Relaxed structures: NbWS2Se2

In NbWS2Se2 at 2 GPa, every Nb atom was replaced by V or Ta. Each began in the structure of NbWS2Se2, and the atoms and the lattice relaxed at 2 GPa within its symmetry.

VWS2Se2 (P-6m2), at 2 GPa, spin-polarized, relaxed in PBE+D3(BJ) (VASP):
{"group": "P-6m2", "cell": {"a": 3.186, "c": 12.029}, "sites": [["S", "2g", 0, 0, 0.3704], ["Se", "2h", "1/3", "2/3", 0.1346], ["V", "1a", 0, 0, 0], ["W", "1d", "1/3", "2/3", 0.5]]}

TaWS2Se2 (P-6m2), at 2 GPa, relaxed in PBE+D3(BJ) (VASP):
{"group": "P-6m2", "cell": {"a": 3.262, "c": 12.149}, "sites": [["S", "2g", 0, 0, 0.3739], ["Se", "2h", "1/3", "2/3", 0.1428], ["Ta", "1a", 0, 0, 0], ["W", "1d", "1/3", "2/3", 0.5]]}
